Relaxed structures: Fe3Pt4Ni5

One point defect at a time was put into Fe3Pt4Ni5: Ni-on-Fe antisite (next to 6 Ni and 6 Pt); Pt vacancy (next to 4 Fe and 8 Ni); C interstitial. The perfect cell has 48 atoms. Its lattice was held, and the atoms relaxed.

Fe3Pt4Ni5 (P-4m2), spin-polarized, relaxed in r2SCAN:
{"group": "P-4m2", "cell": {"a": 3.746, "c": 10.876}, "sites": [["Fe", "1a", 0, 0, 0], ["Fe", "2e", 0, 0, 0.327], ["Ni", "1b", 0.5, 0.5, 0], ["Ni", "2f", 0.5, 0.5, 0.3282], ["Ni", "2g", 0, 0.5, 0.8364], ["Pt", "2g", 0, 0.5, 0.1635], ["Pt", "2g", 0, 0.5, 0.4998]]}

Fe3Pt4Ni5 (P-4m2), spin-polarized, relaxed in PBEsol:
{"group": "P-4m2", "cell": {"a": 3.708, "c": 10.815}, "sites": [["Fe", "1a", 0, 0, 0], ["Fe", "2e", 0, 0, 0.3266], ["Ni", "1b", 0.5, 0.5, 0], ["Ni", "2f", 0.5, 0.5, 0.3281], ["Ni", "2g", 0, 0.5, 0.8366], ["Pt", "2g", 0, 0.5, 0.1635], ["Pt", "2g", 0, 0.5, 0.4997]]}

A neutral Ni-on-Fe antisite (next to 6 Ni and 6 Pt) in Fe3Pt4Ni5 (P-4m2), 48-atom cell, spin-polarized, relaxed in r2SCAN:
48
Lattice="0 7.492 0 -7.492 0 0 3.746 3.746 10.8758" pbc="T T T"
Fe 0 0 0.001
Ni -5.619 1.87 0.001
Ni -1.873 1.87 0.001
Fe 0 3.746 0.025
Ni -5.619 5.622 0.001
Ni -1.873 5.622 0.001
Fe -3.746 7.492 0.011
Pt -3.746 1.876 1.778
Pt 0 1.87 1.784
Ni -5.614 3.746 1.778
Ni -1.878 3.746 1.778
Pt -3.746 5.616 1.778
Pt 0 5.622 1.784
Ni -5.62 7.492 1.778
Ni -1.871 7.492 1.778
Ni -5.618 1.876 3.569
Ni -1.874 1.876 3.569
Fe -3.746 3.746 3.556
Fe 0 3.746 3.558
Ni -5.618 5.616 3.569
Ni -1.874 5.616 3.569
Fe -3.746 7.492 3.556
Ni 0 7.492 3.562
Pt -3.746 1.874 5.436
Pt 0 1.872 5.438
Pt -5.617 3.746 5.437
Pt -1.875 3.746 5.437
Pt -3.746 5.618 5.436
Pt 0 5.62 5.438
Pt -1.869 7.492 5.437
Pt 1.869 7.492 5.437
Fe -3.746 3.746 7.323
Fe 0 3.746 7.302
Ni -1.875 5.62 7.305
Ni 1.875 5.62 7.305
Fe -3.746 7.492 7.301
Fe 0 7.492 7.322
Ni -1.875 9.364 7.305
Ni 1.875 9.364 7.305
Pt -1.869 3.746 9.095
Pt 1.869 3.746 9.095
Ni -3.746 5.618 9.094
Ni 0 5.619 9.098
Pt -1.879 7.492 9.101
Pt 1.879 7.492 9.101
Ni -3.746 9.366 9.094
Ni 0 9.365 9.098
Fe 0 7.492 10.87

A neutral Ni-on-Fe antisite (next to 6 Ni and 6 Pt) in Fe3Pt4Ni5 (P-4m2), 48-atom cell, spin-polarized, relaxed in PBEsol:
48
Lattice="0 7.4155 0 -7.4155 0 0 3.7078 3.7078 10.8152" pbc="T T T"
Fe 0 0 0
Ni -5.563 1.853 0
Ni -1.853 1.853 0
Fe 0 3.708 0.032
Ni -5.563 5.563 0
Ni -1.853 5.563 0
Fe -3.708 7.416 0.014
Pt -3.708 1.858 1.767
Pt 0 1.851 1.773
Ni -5.558 3.708 1.764
Ni -1.858 3.708 1.764
Pt -3.708 5.558 1.767
Pt 0 5.564 1.773
Ni -5.556 7.416 1.755
Ni -1.86 7.416 1.755
Ni -5.557 1.861 3.547
Ni -1.859 1.861 3.547
Fe -3.708 3.708 3.532
Fe 0 3.708 3.535
Ni -5.557 5.554 3.547
Ni -1.859 5.554 3.547
Fe -3.708 7.416 3.532
Ni 0 7.416 3.542
Pt -3.708 1.856 5.403
Pt 0 1.854 5.409
Pt -5.56 3.708 5.41
Pt -1.856 3.708 5.41
Pt -3.708 5.559 5.403
Pt 0 5.561 5.409
Pt -1.853 7.416 5.411
Pt 1.853 7.416 5.411
Fe -3.708 3.708 7.288
Fe 0 3.708 7.262
Ni -1.855 5.562 7.267
Ni 1.855 5.562 7.267
Fe -3.708 7.416 7.259
Fe 0 7.416 7.287
Ni -1.855 9.269 7.267
Ni 1.855 9.269 7.267
Pt -1.849 3.708 9.043
Pt 1.849 3.708 9.043
Ni -3.708 5.558 9.042
Ni -3.708 9.273 9.042
Ni 0 5.565 9.053
Pt -1.861 7.416 9.051
Pt 1.861 7.416 9.051
Ni 0 9.266 9.053
Fe 0 7.416 10.808

A neutral Pt vacancy (next to 4 Fe and 8 Ni) in Fe3Pt4Ni5 (P-4m2), 48-atom cell, spin-polarized, relaxed in r2SCAN:
{"group": "Imm2", "cell": {"a": 7.492, "b": 7.492, "c": 21.752}, "sites": [["Fe", "4c", 0.2319, 0.5, 0.2556], ["Fe", "4c", 0.2362, 0.5, 0.4082], ["Fe", "4c", 0.2486, 0.5, 0.75], ["Fe", "4c", 0.249, 0, 0.0865], ["Fe", "4c", 0.2494, 0, 0.5865], ["Fe", "4c", 0.2498, 0, 0.4135], ["Ni", "2a", 0, 0, 0.1674], ["Ni", "2a", 0, 0, 0.6693], ["Ni", "2b", 0, 0.5, 0.1703], ["Ni", "2b", 0, 0.5, 0.6678], ["Ni", "4d", 0, 0.2495, 0.0858], ["Ni", "4d", 0, 0.2497, 0.9137], ["Ni", "4d", 0, 0.25, 0.7503], ["Ni", "4d", 0, 0.2512, 0.5859], ["Ni", "4d", 0, 0.2537, 0.4121], ["Ni", "4d", 0, 0.2551, 0.2523], ["Ni", "8e", 0.2497, 0.2505, 0.8319], ["Pt", "2a", 0, 0, 0.3315], ["Pt", "2a", 0, 0, 0.5011], ["Pt", "2a", 0, 0, 0.8313], ["Pt", "2a", 0, 0, 0.9984], ["Pt", "2b", 0, 0.5, 0.0003], ["Pt", "2b", 0, 0.5, 0.4975], ["Pt", "2b", 0, 0.5, 0.8319], ["Pt", "8e", 0.2493, 0.252, 0.1692], ["Pt", "8e", 0.2496, 0.2508, 0.499]]}

A neutral Pt vacancy (next to 4 Fe and 8 Ni) in Fe3Pt4Ni5 (P-4m2), 48-atom cell, spin-polarized, relaxed in PBEsol:
{"group": "Imm2", "cell": {"a": 7.416, "b": 7.416, "c": 21.63}, "sites": [["Fe", "4c", 0.2321, 0, 0.2556], ["Fe", "4c", 0.2355, 0, 0.4081], ["Fe", "4c", 0.2486, 0, 0.75], ["Fe", "4c", 0.2486, 0.5, 0.0868], ["Fe", "4c", 0.2489, 0.5, 0.5865], ["Fe", "4c", 0.2498, 0, 0.9133], ["Ni", "2a", 0, 0, 0.1699], ["Ni", "2a", 0, 0, 0.6682], ["Ni", "2b", 0, 0.5, 0.1684], ["Ni", "2b", 0, 0.5, 0.6698], ["Ni", "4d", 0, 0.2446, 0.2526], ["Ni", "4d", 0, 0.2457, 0.4118], ["Ni", "4d", 0, 0.2494, 0.5859], ["Ni", "4d", 0, 0.25, 0.7504], ["Ni", "4d", 0, 0.25, 0.9135], ["Ni", "4d", 0, 0.2506, 0.0858], ["Ni", "8e", 0.2494, 0.2497, 0.3318], ["Pt", "2a", 0, 0, 0.4981], ["Pt", "2a", 0, 0, 0.8318], ["Pt", "2a", 0, 0, 0.9999], ["Pt", "2b", 0, 0.5, 0.3315], ["Pt", "2b", 0, 0.5, 0.4999], ["Pt", "2b", 0, 0.5, 0.8314], ["Pt", "2b", 0, 0.5, 0.9978], ["Pt", "8e", 0.2489, 0.2478, 0.1692], ["Pt", "8e", 0.2495, 0.2491, 0.4992]]}

A neutral C interstitial in Fe3Pt4Ni5 (P-4m2), 48-atom cell, spin-polarized, relaxed in r2SCAN:
49
Lattice="0 7.492 0 -7.492 0 0 3.746 3.746 10.8758" pbc="T T T"
Ni -5.619 1.887 0.03
Ni -1.873 1.875 0.024
Fe -3.742 3.746 0.027
Fe -0.004 3.746 0.027
Ni -5.619 5.605 0.03
Ni -1.873 5.617 0.024
Fe -3.734 7.492 0.028
Fe -0.012 7.492 0.028
Ni -5.619 7.492 1.701
Pt -3.722 1.894 1.795
Pt -0.024 1.894 1.795
Ni -5.619 3.746 1.801
Ni -1.873 3.746 1.819
Pt -3.722 5.598 1.795
Pt -0.024 5.598 1.795
Ni -1.873 7.492 1.785
Ni -5.619 1.908 3.608
Ni -1.873 1.882 3.612
Fe -3.741 3.746 3.596
Fe -0.005 3.746 3.596
Ni -5.619 5.584 3.608
Ni -1.873 5.61 3.612
C -5.619 7.492 3.562
Fe -3.66 7.492 3.583
Fe -0.086 7.492 3.583
Pt -1.873 3.746 5.476
Pt 1.873 3.746 5.483
Pt -3.733 5.607 5.497
Pt -0.013 5.607 5.497
Pt -1.873 7.492 5.499
Pt -3.733 9.377 5.497
Pt -0.013 9.377 5.497
Pt 1.873 7.492 5.615
Fe -3.741 3.746 7.367
Fe -0.005 3.746 7.367
Ni -1.873 5.616 7.356
Ni 1.873 5.601 7.361
Fe -3.728 7.492 7.383
Fe -0.018 7.492 7.383
Ni -1.873 9.368 7.356
Ni 1.873 9.383 7.361
Pt -1.873 3.746 9.149
Pt 1.873 3.746 9.132
Ni -3.744 5.617 9.137
Ni -0.002 5.617 9.137
Pt -1.873 7.492 9.145
Pt 1.873 7.492 9.128
Ni -3.744 9.367 9.137
Ni -0.002 9.367 9.137

A neutral C interstitial in Fe3Pt4Ni5 (P-4m2), 48-atom cell, spin-polarized, relaxed in PBEsol:
49
Lattice="0 7.4155 0 -7.4155 0 0 3.7078 3.7078 10.8152" pbc="T T T"
Ni -5.562 1.868 0.031
Ni -1.854 1.856 0.023
Fe -3.706 3.708 0.027
Fe -0.002 3.708 0.027
Ni -5.562 5.547 0.031
Ni -1.854 5.559 0.023
Fe -3.695 7.416 0.032
Fe -0.013 7.416 0.032
Ni -5.562 7.416 1.683
Pt -3.683 1.876 1.785
Pt -0.025 1.876 1.785
Ni -5.562 3.708 1.784
Ni -1.854 3.708 1.805
Pt -3.683 5.54 1.785
Pt -0.025 5.54 1.785
Ni -1.854 7.416 1.788
C -5.562 7.416 3.54
Ni -5.562 1.897 3.583
Ni -1.854 1.852 3.59
Fe -3.701 3.708 3.575
Fe -0.007 3.708 3.575
Ni -5.562 5.519 3.583
Ni -1.854 5.564 3.59
Fe -3.656 7.416 3.563
Fe -0.052 7.416 3.563
Pt -1.854 3.708 5.448
Pt -1.854 7.416 5.449
Pt 1.854 3.708 5.453
Pt -3.695 5.55 5.468
Pt -0.013 5.55 5.468
Pt -3.695 9.281 5.468
Pt -0.013 9.281 5.468
Pt 1.854 7.416 5.582
Fe -3.705 3.708 7.33
Fe -0.003 3.708 7.33
Ni 1.854 5.54 7.324
Ni -1.854 5.56 7.316
Fe -3.687 7.416 7.341
Fe -0.021 7.416 7.341
Ni -1.854 9.271 7.316
Ni 1.854 9.291 7.324
Pt -1.854 3.708 9.096
Pt 1.854 3.708 9.084
Ni -3.706 5.56 9.088
Ni -0.001 5.56 9.088
Pt -1.854 7.416 9.093
Pt 1.854 7.416 9.077
Ni -3.706 9.271 9.088
Ni -0.001 9.271 9.088
